Relaxed structures: In4AlP2Sb3

Films of In4AlP2Sb3 with (010) faces were cut to different thicknesses. Each has the bulk's composition, and bare surfaces. Indices refer to the conventional cell of the ordered crystal (Imm2). On the tetragonal axes of the simpler crystal in which Al and In aren't told apart, (010) is of the type {100}. The in-plane lattice was held at the bulk's, and all atoms relaxed.

In4AlP2Sb3 (Imm2), relaxed in HSE06:
{"group": "Imm2", "cell": {"a": 4.38, "b": 4.407, "c": 30.889}, "sites": [["Al", "2b", 0, 0.5, 0.0123], ["In", "2b", 0, 0.5, 0.1862], ["In", "2b", 0, 0.5, 0.4081], ["In", "2b", 0, 0.5, 0.5958], ["In", "2b", 0, 0.5, 0.7971], ["P", "2a", 0, 0, 0.1411], ["P", "2a", 0, 0, 0.5505], ["Sb", "2a", 0, 0, 0.3529], ["Sb", "2a", 0, 0, 0.742], ["Sb", "2a", 0, 0, 0.964]]}

The (010) surface of In4AlP2Sb3 (Imm2), 4.4 Å film, relaxed in HSE06:
20
Lattice="4.3799 0 0 0 30.8886 0 0 0 15.1999" pbc="T T F"
Sb 0 28.667 5.15
Sb 0 23.086 5.894
Sb 0 10.911 6.187
Al 0 0.112 6.306
P 0 4.658 6.389
In 2.19 27.933 6.715
In 2.19 3.43 6.758
P 2.19 0.964 6.89
In 2.19 21.885 7.099
In 2.19 9.632 7.354
In 0 25.076 7.846
In 0 6.44 8.101
P 0 16.408 8.309
In 0 18.874 8.442
In 0 12.489 8.485
P 2.19 20.102 8.811
Al 2.19 15.556 8.894
Sb 2.19 26.355 9.013
Sb 2.19 7.642 9.306
Sb 2.19 13.223 10.05

The (010) surface of In4AlP2Sb3 (Imm2), 4.4 Å film, relaxed in PBEsol:
20
Lattice="4.3693 0 0 0 30.6894 0 0 0 15.1999" pbc="T T F"
Sb 0 28.457 5.154
Sb 0 22.967 5.916
Sb 0 10.872 6.149
Al 0 0.08 6.362
P 0 4.599 6.402
In 2.185 27.774 6.748
In 2.185 3.38 6.831
P 2.185 0.91 6.997
In 2.185 21.768 7.126
In 2.185 9.622 7.351
In 0 24.967 7.849
In 0 6.423 8.074
P 0 16.255 8.203
In 0 18.725 8.369
In 0 12.429 8.452
Al 2.185 15.425 8.838
P 2.185 19.943 8.798
Sb 2.185 26.217 9.051
Sb 2.185 7.623 9.284
Sb 2.185 13.113 10.046

The (010) surface of In4AlP2Sb3 (Imm2), 4.4 Å film, relaxed in r2SCAN:
20
Lattice="4.3857 0 0 0 30.9109 0 0 0 15.1999" pbc="T T F"
Sb 0 28.657 5.177
Sb 0 23.146 5.885
Sb 0 10.914 6.141
Al 0 0.094 6.312
P 0 4.659 6.437
In 2.193 27.938 6.75
In 2.193 3.43 6.8
P 2.193 0.954 6.864
In 2.193 21.93 7.078
In 2.193 9.651 7.33
In 0 25.106 7.87
In 0 6.474 8.122
P 0 16.41 8.336
In 0 18.885 8.4
In 0 12.482 8.45
P 2.193 20.115 8.763
Al 2.193 15.549 8.888
Sb 2.193 26.369 9.059
Sb 2.193 7.69 9.315
Sb 2.193 13.201 10.023

The (010) surface of In4AlP2Sb3 (Imm2), 6.6 Å film, relaxed in HSE06:
30
Lattice="4.3799 0 0 0 30.8886 0 0 0 17.3998" pbc="T T F"
Sb 0 10.994 6.1
Sb 0 22.979 6.111
Sb 0 29.781 6.235
P 0 4.356 6.403
P 0 17.011 6.434
In 2.19 9.466 6.839
In 2.19 3.14 6.944
Al 2.19 16.01 6.932
In 2.19 21.493 6.914
In 2.19 28.233 6.906
Al 0 0.033 8.7
P 2.19 1.266 8.7
In 0 5.565 8.7
Sb 2.19 7.35 8.7
In 0 12.223 8.7
Sb 2.19 14.02 8.7
In 0 18.251 8.7
P 2.19 19.678 8.7
In 0 24.247 8.7
Sb 2.19 26.05 8.7
In 2.19 3.14 10.456
Al 2.19 16.01 10.467
In 2.19 21.493 10.485
In 2.19 28.233 10.494
In 2.19 9.466 10.561
P 0 4.356 10.997
P 0 17.011 10.966
Sb 0 29.781 11.165
Sb 0 10.994 11.3
Sb 0 22.979 11.289

The (010) surface of In4AlP2Sb3 (Imm2), 6.6 Å film, relaxed in PBEsol:
30
Lattice="4.3693 0 0 0 30.6894 0 0 0 17.3998" pbc="T T F"
Sb 0 10.93 6.102
Sb 0 22.841 6.107
Sb 0 29.6 6.228
P 0 4.334 6.388
P 0 16.925 6.423
In 2.185 9.411 6.867
In 2.185 21.363 6.932
In 2.185 28.064 6.936
In 2.185 3.119 6.956
Al 2.185 15.928 6.953
Al 0 0.015 8.7
P 2.185 1.241 8.7
In 0 5.489 8.7
Sb 2.185 7.279 8.7
In 0 12.116 8.7
Sb 2.185 13.917 8.7
In 0 18.119 8.7
P 2.185 19.541 8.7
In 0 24.057 8.7
Sb 2.185 25.864 8.7
In 2.185 3.119 10.444
Al 2.185 15.928 10.447
In 2.185 9.411 10.533
In 2.185 21.363 10.468
In 2.185 28.064 10.464
P 0 4.334 11.012
P 0 16.925 10.977
Sb 0 29.6 11.171
Sb 0 10.93 11.298
Sb 0 22.841 11.293

The (010) surface of In4AlP2Sb3 (Imm2), 6.6 Å film, relaxed in r2SCAN:
30
Lattice="4.3857 0 0 0 30.9109 0 0 0 17.3998" pbc="T T F"
Sb 0 11.005 6.097
Sb 0 22.992 6.104
Sb 0 29.807 6.231
P 0 4.358 6.395
P 0 17.022 6.428
In 2.193 9.477 6.84
In 2.193 3.14 6.938
Al 2.193 16.026 6.923
In 2.193 21.506 6.911
In 2.193 28.259 6.908
Al 0 0.037 8.7
P 2.193 1.264 8.7
In 0 5.559 8.7
Sb 2.193 7.351 8.7
In 0 12.233 8.7
Sb 2.193 14.038 8.7
In 0 18.261 8.7
P 2.193 19.689 8.7
In 0 24.254 8.7
Sb 2.193 26.066 8.7
In 2.193 3.14 10.462
Al 2.193 16.026 10.477
In 2.193 21.506 10.489
In 2.193 28.259 10.492
In 2.193 9.477 10.559
P 0 4.358 11.005
P 0 17.022 10.971
Sb 0 29.807 11.169
Sb 0 11.005 11.303
Sb 0 22.992 11.296

The (010) surface of In4AlP2Sb3 (Imm2), 8.8 Å film, relaxed in HSE06:
40
Lattice="4.3799 0 0 0 30.8886 0 0 0 19.5997" pbc="T T F"
Sb 0 10.99 5.943
Sb 0 22.853 6.113
Sb 0 29.824 6.202
P 0 4.304 6.335
P 0 17.081 6.52
In 2.19 9.553 6.86
In 2.19 3.169 7.034
Al 2.19 16.099 7.049
In 2.19 28.361 7.057
In 2.19 21.521 7.182
In 0 12.341 8.439
In 0 5.72 8.458
In 0 24.433 8.467
Al 0 0.126 8.595
Sb 2.19 7.454 8.698
Sb 2.19 14.077 8.745
P 2.19 1.316 8.759
In 0 18.324 8.754
Sb 2.19 26.169 8.78
P 2.19 19.727 8.95
P 0 4.282 10.65
In 2.19 2.879 10.846
Sb 0 10.724 10.82
P 0 16.76 10.841
Sb 0 22.898 10.902
Sb 0 29.521 10.855
Al 2.19 15.571 11.005
In 2.19 8.989 11.132
In 2.19 21.165 11.142
In 2.19 27.785 11.161
In 0 6.077 12.418
In 0 12.917 12.542
Al 0 0.655 12.551
In 0 18.613 12.566
In 0 24.997 12.739
P 2.19 1.636 13.08
P 2.19 19.748 13.265
Sb 2.19 14.38 13.398
Sb 2.19 7.409 13.486
Sb 2.19 26.434 13.657

The (010) surface of In4AlP2Sb3 (Imm2), 8.8 Å film, relaxed in PBEsol:
40
Lattice="4.3693 0 0 0 30.6894 0 0 0 19.5997" pbc="T T F"
Sb 0 10.909 5.946
Sb 0 22.706 6.092
Sb 0 29.658 6.213
P 0 4.277 6.345
P 0 16.988 6.494
In 2.185 9.495 6.903
In 2.185 3.152 7.077
Al 2.185 16.011 7.053
In 2.185 28.211 7.104
In 2.185 21.395 7.19
In 0 12.241 8.437
In 0 24.266 8.445
In 0 5.67 8.477
Al 0 0.122 8.617
Sb 2.185 7.397 8.733
Sb 2.185 13.974 8.734
In 0 18.201 8.736
P 2.185 1.294 8.792
Sb 2.185 25.993 8.785
P 2.185 19.591 8.94
P 0 4.246 10.659
Sb 0 10.648 10.814
P 0 16.638 10.807
In 2.185 2.856 10.864
Sb 0 22.742 10.867
Sb 0 29.318 10.866
Al 2.185 15.467 10.983
In 2.185 21.015 11.123
In 2.185 8.921 11.155
In 2.185 27.586 11.162
In 0 6.05 12.409
Al 0 0.667 12.547
In 0 12.867 12.496
In 0 18.496 12.522
In 0 24.84 12.697
P 2.185 1.643 13.106
P 2.185 19.621 13.255
Sb 2.185 14.314 13.387
Sb 2.185 7.361 13.508
Sb 2.185 26.253 13.654

The (010) surface of In4AlP2Sb3 (Imm2), 8.8 Å film, relaxed in r2SCAN:
40
Lattice="4.3857 0 0 0 30.9109 0 0 0 19.5997" pbc="T T F"
Sb 0 11.001 5.942
Sb 0 22.868 6.1
Sb 0 29.859 6.208
P 0 4.305 6.329
P 0 17.092 6.509
In 2.193 9.563 6.862
In 2.193 3.17 7.034
Al 2.193 16.113 7.028
In 2.193 28.389 7.056
In 2.193 21.536 7.172
In 0 12.346 8.445
In 0 5.717 8.458
In 0 24.441 8.463
Al 0 0.131 8.608
Sb 2.193 7.455 8.695
Sb 2.193 14.09 8.729
In 0 18.338 8.745
P 2.193 1.316 8.767
Sb 2.193 26.183 8.769
P 2.193 19.74 8.943
P 0 4.284 10.657
Sb 0 10.728 10.83
P 0 16.771 10.832
In 2.193 2.883 10.855
Sb 0 22.91 10.905
Sb 0 29.546 10.871
Al 2.193 15.587 10.992
In 2.193 8.986 11.136
In 2.193 21.173 11.141
In 2.193 27.801 11.155
In 0 6.08 12.428
In 0 12.934 12.543
Al 0 0.658 12.572
In 0 18.625 12.566
In 0 25.019 12.738
P 2.193 1.637 13.091
P 2.193 19.76 13.271
Sb 2.193 14.403 13.392
Sb 2.193 7.413 13.5
Sb 2.193 26.456 13.657
